Relaxed structures: MgZnTe2

Films of MgZnTe2 with (010) faces were cut to different thicknesses. Each has the bulk's composition, and bare surfaces. Indices refer to the conventional cell of the ordered crystal (Pna21). On the hexagonal axes of the simpler crystal in which Mg and Zn aren't told apart, (010) is of the type {11-20}. The in-plane lattice was held at the bulk's, and all atoms relaxed.

MgZnTe2 (Pna21), relaxed in HSE06 (our DFT code):
{"group": "Pna2_1", "cell": {"a": 7.704, "b": 8.932, "c": 7.296}, "sites": [["Mg", "4a", 0.0861, 0.1237, 0], ["Te", "4a", 0.0744, 0.6176, 0.3672], ["Te", "4a", 0.0914, 0.1328, 0.3839], ["Zn", "4a", 0.0801, 0.6257, 0.0012]]}

MgZnTe2 (Pna21), relaxed in PBEsol (our DFT code):
{"group": "Pna2_1", "cell": {"a": 7.629, "b": 8.867, "c": 7.237}, "sites": [["Mg", "4a", 0.0865, 0.1231, 0.9998], ["Te", "4a", 0.0722, 0.6161, 0.3654], ["Te", "4a", 0.093, 0.1348, 0.3855], ["Zn", "4a", 0.0796, 0.6258, 0.0015]]}

MgZnTe2 (Pna21), relaxed in r2SCAN (our DFT code):
{"group": "Pna2_1", "cell": {"a": 7.681, "b": 8.912, "c": 7.287}, "sites": [["Mg", "4a", 0.0865, 0.1234, 0.0001], ["Te", "4a", 0.0734, 0.617, 0.3662], ["Te", "4a", 0.0922, 0.1337, 0.3845], ["Zn", "4a", 0.0798, 0.6257, 0.0014]]}

MgZnTe2 (Pna21), relaxed in r2SCAN+D3(BJ)-ATM (our DFT code):
{"group": "Pna2_1", "cell": {"a": 7.642, "b": 8.868, "c": 7.254}, "sites": [["Mg", "4a", 0.0864, 0.1234, 0.0002], ["Te", "4a", 0.0734, 0.6171, 0.3663], ["Te", "4a", 0.0921, 0.1336, 0.3843], ["Zn", "4a", 0.0798, 0.6258, 0.0015]]}

MgZnTe2 (Pna21), relaxed in PBEsol+D3(BJ) (SIESTA):
{"group": "Pna2_1", "cell": {"a": 7.607, "b": 8.825, "c": 7.193}, "sites": [["Mg", "4a", 0.0873, 0.1231, 0], ["Te", "4a", 0.0724, 0.6175, 0.3665], ["Te", "4a", 0.091, 0.1338, 0.3849], ["Zn", "4a", 0.0813, 0.6255, 0.0007]]}

The (010) surface of MgZnTe2 (Pna21), 4.4 Å film, relaxed in HSE06 (our DFT code):
8
Lattice="7.2961 0 0 0 7.7041 0 0 0 15.3898" pbc="T T F"
Te 4.611 3.148 6.306
Te 1.127 0.564 6.442
Zn 3.546 1.007 7.307
Mg 7.116 2.796 7.343
Mg 3.468 4.909 8.047
Zn 7.194 6.697 8.082
Te 4.775 7.14 8.948
Te 0.963 4.556 9.084

The (010) surface of MgZnTe2 (Pna21), 4.4 Å film, relaxed in PBEsol (our DFT code):
8
Lattice="7.2368 0 0 0 7.6287 0 0 0 15.3898" pbc="T T F"
Te 4.562 3.105 6.274
Te 1.136 0.545 6.443
Zn 3.526 0.997 7.316
Mg 7.043 2.757 7.375
Mg 3.424 4.872 8.015
Zn 7.144 6.632 8.074
Te 4.755 7.084 8.947
Te 0.944 4.524 9.116

The (010) surface of MgZnTe2 (Pna21), 4.4 Å film, relaxed in r2SCAN (our DFT code):
8
Lattice="7.2868 0 0 0 7.6811 0 0 0 15.3898" pbc="T T F"
Te 4.598 3.136 6.3
Te 1.137 0.551 6.451
Zn 3.545 1.006 7.308
Mg 7.099 2.779 7.351
Mg 3.455 4.903 8.039
Zn 7.189 6.675 8.082
Te 4.781 7.13 8.939
Te 0.955 4.545 9.09

The (010) surface of MgZnTe2 (Pna21), 4.4 Å film, relaxed in r2SCAN+D3(BJ)-ATM (our DFT code):
8
Lattice="7.2539 0 0 0 7.642 0 0 0 15.3898" pbc="T T F"
Te 4.575 3.139 6.287
Te 1.133 0.528 6.437
Zn 3.531 1.01 7.302
Mg 7.066 2.752 7.346
Mg 3.439 4.89 8.043
Zn 7.158 6.632 8.087
Te 4.76 7.114 8.953
Te 0.948 4.503 9.102

The (010) surface of MgZnTe2 (Pna21), 4.4 Å film, relaxed in PBEsol+D3(BJ) (SIESTA):
8
Lattice="7.1928 0 0 0 7.6066 0 0 0 15.3898" pbc="T T F"
Te 4.536 3.164 6.224
Te 1.122 0.47 6.359
Zn 3.503 1.027 7.299
Mg 7.006 2.694 7.364
Mg 3.409 4.912 8.026
Zn 7.1 6.579 8.091
Te 4.719 7.137 9.03
Te 0.94 4.443 9.166

The (010) surface of MgZnTe2 (Pna21), 8.9 Å film, relaxed in HSE06 (our DFT code):
16
Lattice="7.2961 0 0 0 7.7041 0 0 0 19.8234" pbc="T T F"
Te 4.507 3.239 6.309
Te 1.018 0.448 6.444
Zn 3.43 1.054 7.145
Mg 7.049 2.759 7.15
Mg 3.752 4.494 8.652
Zn 0.119 7.128 8.685
Te 4.698 7.142 8.788
Te 0.931 4.552 8.902
Te 0.931 0.7 10.922
Te 4.698 3.29 11.036
Zn 0.119 3.276 11.139
Mg 3.752 0.642 11.171
Zn 3.43 4.906 12.679
Mg 7.049 6.611 12.673
Te 1.018 4.3 13.379
Te 4.507 7.091 13.514

The (010) surface of MgZnTe2 (Pna21), 8.9 Å film, relaxed in PBEsol (our DFT code):
16
Lattice="7.2368 0 0 0 7.6287 0 0 0 19.8234" pbc="T T F"
Te 4.46 3.206 6.309
Te 1.027 0.417 6.463
Zn 3.396 1.062 7.188
Mg 6.966 2.688 7.242
Mg 3.726 4.445 8.658
Zn 0.124 7.078 8.694
Te 4.68 7.085 8.786
Te 0.917 4.534 8.932
Te 0.917 0.72 10.891
Te 4.68 3.271 11.038
Zn 0.124 3.263 11.129
Mg 3.726 0.631 11.165
Zn 3.396 4.876 12.635
Mg 6.966 6.502 12.582
Te 1.027 4.231 13.361
Te 4.46 7.02 13.515

The (010) surface of MgZnTe2 (Pna21), 8.9 Å film, relaxed in r2SCAN (our DFT code):
16
Lattice="7.2868 0 0 0 7.6811 0 0 0 19.8234" pbc="T T F"
Te 4.493 3.223 6.309
Te 1.029 0.436 6.46
Zn 3.425 1.055 7.163
Mg 7.036 2.743 7.159
Mg 3.744 4.48 8.655
Zn 0.119 7.115 8.695
Te 4.7 7.125 8.783
Te 0.925 4.547 8.905
Te 0.925 0.707 10.919
Te 4.7 3.285 11.041
Zn 0.119 3.274 11.129
Mg 3.744 0.64 11.168
Zn 3.425 4.896 12.661
Mg 7.036 6.584 12.664
Te 1.029 4.276 13.364
Te 4.493 7.063 13.514

The (010) surface of MgZnTe2 (Pna21), 8.9 Å film, relaxed in r2SCAN+D3(BJ)-ATM (our DFT code):
16
Lattice="7.2539 0 0 0 7.642 0 0 0 19.8234" pbc="T T F"
Te 4.471 3.22 6.308
Te 1.023 0.42 6.458
Zn 3.408 1.056 7.168
Mg 7.002 2.722 7.168
Mg 3.729 4.462 8.656
Zn 0.12 7.075 8.697
Te 4.68 7.095 8.79
Te 0.923 4.519 8.911
Te 0.923 0.698 10.913
Te 4.68 3.274 11.033
Zn 0.12 3.254 11.127
Mg 3.729 0.641 11.167
Zn 3.408 4.877 12.655
Mg 7.002 6.543 12.655
Te 1.023 4.241 13.365
Te 4.471 7.041 13.515

The (010) surface of MgZnTe2 (Pna21), 8.9 Å film, relaxed in PBEsol+D3(BJ) (SIESTA):
16
Lattice="7.1928 0 0 0 7.6066 0 0 0 19.8234" pbc="T T F"
Te 4.441 3.25 6.275
Te 1.002 0.379 6.376
Zn 3.346 1.102 7.195
Mg 6.893 2.611 7.314
Mg 3.723 4.459 8.634
Zn 0.154 7.035 8.643
Te 4.655 7.096 8.81
Te 0.928 4.495 8.965
Te 0.928 0.691 10.859
Te 4.655 3.293 11.013
Mg 3.723 0.656 11.189
Zn 0.154 3.232 11.18
Mg 6.893 6.414 12.509
Zn 3.346 4.905 12.628
Te 1.002 4.182 13.447
Te 4.441 7.053 13.548

The (010) surface of MgZnTe2 (Pna21), 13.3 Å film, relaxed in HSE06 (our DFT code):
24
Lattice="7.2961 0 0 0 7.7041 0 0 0 24.2571" pbc="T T F"
Te 4.472 3.262 6.306
Te 0.982 0.456 6.442
Zn 3.399 1.067 7.11
Mg 7.021 2.776 7.12
Mg 3.715 4.504 8.661
Zn 0.086 7.133 8.688
Te 4.675 7.14 8.73
Te 0.9 4.566 8.877
Te 0.912 0.71 10.91
Te 4.672 3.289 11.025
Mg 3.718 0.659 11.064
Zn 0.057 3.25 11.053
Te 1.024 4.415 13.232
Zn 3.705 4.454 13.204
Mg 0.07 7.046 13.193
Te 4.56 6.995 13.347
Te 4.548 3.138 15.38
Te 1.027 0.564 15.527
Zn 3.734 0.571 15.569
Mg 0.067 3.2 15.596
Mg 3.373 4.928 17.137
Zn 7.047 6.637 17.147
Te 4.63 7.248 17.815
Te 0.824 4.443 17.951

The (010) surface of MgZnTe2 (Pna21), 13.3 Å film, relaxed in PBEsol (our DFT code):
24
Lattice="7.2368 0 0 0 7.6287 0 0 0 24.2571" pbc="T T F"
Te 4.424 3.229 6.315
Te 0.99 0.425 6.484
Zn 3.367 1.076 7.17
Mg 6.936 2.71 7.224
Mg 3.685 4.455 8.675
Zn 0.088 7.077 8.718
Te 4.655 7.081 8.742
Te 0.885 4.544 8.927
Te 0.896 0.72 10.904
Te 4.65 3.273 11.038
Mg 3.693 0.653 11.074
Zn 0.058 3.228 11.063
Te 1.032 4.356 13.219
Zn 3.677 4.401 13.194
Mg 0.075 6.975 13.183
Te 4.515 6.909 13.353
Te 4.503 3.084 15.33
Te 1.036 0.547 15.515
Zn 3.706 0.552 15.539
Mg 0.067 3.174 15.582
Mg 3.318 4.919 17.033
Zn 6.985 6.553 17.087
Te 4.609 7.204 17.773
Te 0.805 4.399 17.942

The (010) surface of MgZnTe2 (Pna21), 13.3 Å film, relaxed in r2SCAN (our DFT code):
24
Lattice="7.2868 0 0 0 7.6811 0 0 0 24.2571" pbc="T T F"
Te 4.459 3.248 6.311
Te 0.995 0.447 6.461
Zn 3.395 1.071 7.134
Mg 7.008 2.764 7.137
Mg 3.705 4.493 8.668
Zn 0.087 7.12 8.7
Te 4.678 7.125 8.729
Te 0.893 4.563 8.891
Te 0.907 0.715 10.911
Te 4.672 3.287 11.035
Mg 3.712 0.659 11.065
Zn 0.054 3.244 11.052
Te 1.028 4.394 13.222
Zn 3.697 4.437 13.205
Mg 0.069 7.022 13.192
Te 4.55 6.966 13.346
Te 4.537 3.119 15.366
Te 1.034 0.556 15.528
Zn 3.73 0.561 15.557
Mg 0.062 3.188 15.589
Mg 3.364 4.917 17.12
Zn 7.038 6.61 17.123
Te 4.638 7.234 17.796
Te 0.816 4.433 17.946

The (010) surface of MgZnTe2 (Pna21), 13.3 Å film, relaxed in r2SCAN+D3(BJ)-ATM (our DFT code):
24
Lattice="7.2539 0 0 0 7.642 0 0 0 24.2571" pbc="T T F"
Te 4.437 3.245 6.319
Te 0.988 0.433 6.47
Zn 3.379 1.071 7.149
Mg 6.975 2.746 7.154
Mg 3.69 4.473 8.678
Zn 0.088 7.082 8.713
Te 4.658 7.094 8.746
Te 0.891 4.536 8.907
Te 0.905 0.709 10.915
Te 4.65 3.274 11.036
Mg 3.696 0.658 11.072
Zn 0.052 3.225 11.059
Te 1.023 4.368 13.221
Zn 3.679 4.417 13.198
Mg 0.069 6.984 13.185
Te 4.532 6.933 13.342
Te 4.518 3.106 15.35
Te 1.031 0.548 15.511
Zn 3.715 0.56 15.544
Mg 0.063 3.169 15.579
Mg 3.348 4.896 17.103
Zn 7.006 6.571 17.108
Te 4.615 7.209 17.787
Te 0.81 4.397 17.938

The (010) surface of MgZnTe2 (Pna21), 13.3 Å film, relaxed in PBEsol+D3(BJ) (SIESTA):
24
Lattice="7.1928 0 0 0 7.6066 0 0 0 24.2571" pbc="T T F"
Te 4.378 3.27 6.295
Te 0.956 0.38 6.409
Zn 3.307 1.105 7.198
Mg 6.866 2.654 7.249
Mg 3.672 4.463 8.674
Zn 0.105 7.037 8.683
Te 4.621 7.085 8.787
Te 0.886 4.505 8.932
Te 0.92 0.702 10.873
Te 4.63 3.267 11.018
Mg 3.694 0.659 11.124
Zn 0.083 3.203 11.084
Mg 0.098 6.947 13.133
Te 1.034 4.34 13.239
Zn 3.68 4.404 13.173
Te 4.517 6.905 13.384
Te 4.482 3.102 15.325
Te 1.025 0.521 15.47
Zn 3.701 0.569 15.574
Mg 0.076 3.144 15.583
Mg 3.269 4.953 17.008
Zn 6.903 6.502 17.059
Te 4.553 7.226 17.848
Te 0.781 4.337 17.962

The (010) surface of MgZnTe2 (Pna21), 17.7 Å film, relaxed in HSE06 (our DFT code):
32
Lattice="7.2961 0 0 0 7.7041 0 0 0 28.6907" pbc="T T F"
Te 4.453 3.256 6.294
Te 0.966 0.447 6.429
Zn 3.383 1.06 7.094
Mg 7.004 2.769 7.096
Mg 3.701 4.495 8.653
Zn 0.071 7.127 8.678
Te 4.659 7.133 8.714
Te 0.884 4.558 8.85
Te 0.894 0.7 10.904
Mg 3.701 0.656 11.042
Zn 0.039 3.239 11.02
Te 4.656 3.286 11.023
Te 1.017 4.422 13.184
Zn 3.689 4.459 13.209
Mg 0.048 7.038 13.195
Te 4.546 6.989 13.322
Te 4.546 3.137 15.369
Te 1.017 0.57 15.507
Zn 3.689 0.606 15.482
Mg 0.048 3.186 15.496
Mg 3.701 4.508 17.649
Zn 0.039 7.092 17.671
Te 4.656 7.138 17.668
Te 0.894 4.552 17.787
Te 0.884 0.706 19.841
Mg 3.701 0.643 20.037
Zn 0.071 3.275 20.012
Te 4.659 3.281 19.977
Zn 3.383 4.912 21.597
Mg 7.004 6.621 21.594
Te 0.966 4.299 22.262
Te 4.453 7.108 22.397

The (010) surface of MgZnTe2 (Pna21), 17.7 Å film, relaxed in PBEsol (our DFT code):
32
Lattice="7.2368 0 0 0 7.6287 0 0 0 28.6907" pbc="T T F"
Te 4.403 3.225 6.323
Te 0.974 0.414 6.485
Zn 3.349 1.068 7.172
Mg 6.92 2.701 7.213
Mg 3.671 4.445 8.689
Zn 0.072 7.07 8.721
Te 4.638 7.074 8.743
Te 0.868 4.536 8.913
Te 0.88 0.71 10.91
Zn 0.041 3.217 11.044
Mg 3.677 0.652 11.07
Te 4.634 3.27 11.058
Te 1.023 4.363 13.184
Zn 3.658 4.41 13.217
Mg 0.05 6.967 13.193
Te 4.499 6.907 13.348
Te 4.499 3.093 15.342
Te 1.023 0.549 15.506
Zn 3.658 0.596 15.474
Mg 0.05 3.153 15.498
Mg 3.677 4.466 17.62
Zn 0.041 7.031 17.647
Te 4.634 7.085 17.633
Te 0.88 4.524 17.781
Te 0.868 0.722 19.777
Te 4.638 3.26 19.948
Mg 3.671 0.631 20.002
Zn 0.072 3.256 19.97
Zn 3.349 4.882 21.519
Mg 6.92 6.516 21.478
Te 0.974 4.228 22.206
Te 4.403 7.039 22.368

The (010) surface of MgZnTe2 (Pna21), 17.7 Å film, relaxed in r2SCAN (our DFT code):
32
Lattice="7.2868 0 0 0 7.6811 0 0 0 28.6907" pbc="T T F"
Te 4.441 3.241 6.304
Te 0.979 0.436 6.454
Zn 3.379 1.062 7.124
Mg 6.992 2.755 7.118
Mg 3.692 4.483 8.665
Zn 0.072 7.113 8.695
Te 4.662 7.117 8.719
Te 0.878 4.554 8.868
Te 0.89 0.704 10.909
Zn 0.037 3.233 11.024
Te 4.656 3.283 11.036
Mg 3.696 0.655 11.051
Te 1.022 4.4 13.179
Zn 3.682 4.441 13.212
Mg 0.046 7.013 13.198
Te 4.535 6.96 13.331
Te 4.535 3.119 15.36
Te 1.022 0.559 15.512
Zn 3.682 0.6 15.478
Mg 0.046 3.172 15.492
Mg 3.696 4.496 17.64
Zn 0.037 7.073 17.667
Te 4.656 7.124 17.654
Te 0.89 4.544 17.782
Te 0.878 0.713 19.822
Mg 3.692 0.643 20.026
Zn 0.072 3.273 19.995
Te 4.662 3.276 19.971
Zn 3.379 4.903 21.567
Mg 6.992 6.595 21.572
Te 0.979 4.277 22.237
Te 4.441 7.082 22.387

The (010) surface of MgZnTe2 (Pna21), 17.7 Å film, relaxed in r2SCAN+D3(BJ)-ATM (our DFT code):
32
Lattice="7.2539 0 0 0 7.642 0 0 0 28.6907" pbc="T T F"
Te 4.418 3.238 6.323
Te 0.972 0.422 6.473
Mg 6.959 2.737 7.145
Zn 3.363 1.062 7.15
Mg 3.677 4.462 8.687
Zn 0.073 7.075 8.718
Te 4.642 7.084 8.747
Te 0.876 4.527 8.894
Te 0.888 0.698 10.922
Zn 0.036 3.214 11.04
Te 4.634 3.268 11.049
Mg 3.68 0.653 11.068
Te 1.017 4.376 13.187
Zn 3.664 4.42 13.216
Mg 0.046 6.976 13.201
Te 4.516 6.926 13.337
Te 4.516 3.105 15.353
Te 1.017 0.555 15.504
Zn 3.664 0.599 15.474
Mg 0.046 3.155 15.49
Mg 3.68 4.474 17.623
Te 4.634 7.089 17.642
Zn 0.036 7.035 17.65
Te 0.888 4.519 17.768
Te 0.876 0.706 19.797
Te 4.642 3.263 19.944
Mg 3.677 0.641 20.004
Zn 0.073 3.254 19.973
Zn 3.363 4.883 21.541
Mg 6.959 6.558 21.546
Te 0.972 4.243 22.218
Te 4.418 7.059 22.367

The (010) surface of MgZnTe2 (Pna21), 17.7 Å film, relaxed in PBEsol+D3(BJ) (SIESTA):
32
Lattice="7.1928 0 0 0 7.6066 0 0 0 28.6907" pbc="T T F"
Te 4.354 3.272 6.315
Te 0.935 0.369 6.423
Zn 3.286 1.101 7.202
Mg 6.844 2.644 7.254
Mg 3.655 4.455 8.703
Zn 0.088 7.03 8.701
Te 4.603 7.079 8.786
Te 0.865 4.495 8.937
Te 0.894 0.691 10.896
Te 4.609 3.263 11.05
Mg 3.669 0.658 11.114
Zn 0.061 3.193 11.086
Te 1.019 4.35 13.226
Zn 3.651 4.412 13.205
Mg 0.066 6.942 13.163
Te 4.496 6.898 13.364
Te 4.496 3.095 15.327
Te 1.019 0.547 15.465
Zn 3.651 0.609 15.486
Mg 0.066 3.139 15.528
Mg 3.669 4.461 17.577
Zn 0.061 6.996 17.605
Te 4.609 7.066 17.641
Te 0.894 4.495 17.795
Te 0.865 0.692 19.754
Te 4.603 3.276 19.905
Mg 3.655 0.652 19.988
Zn 0.088 3.227 19.99
Mg 6.844 6.448 21.437
Zn 3.286 4.904 21.488
Te 0.935 4.172 22.267
Te 4.354 7.075 22.376
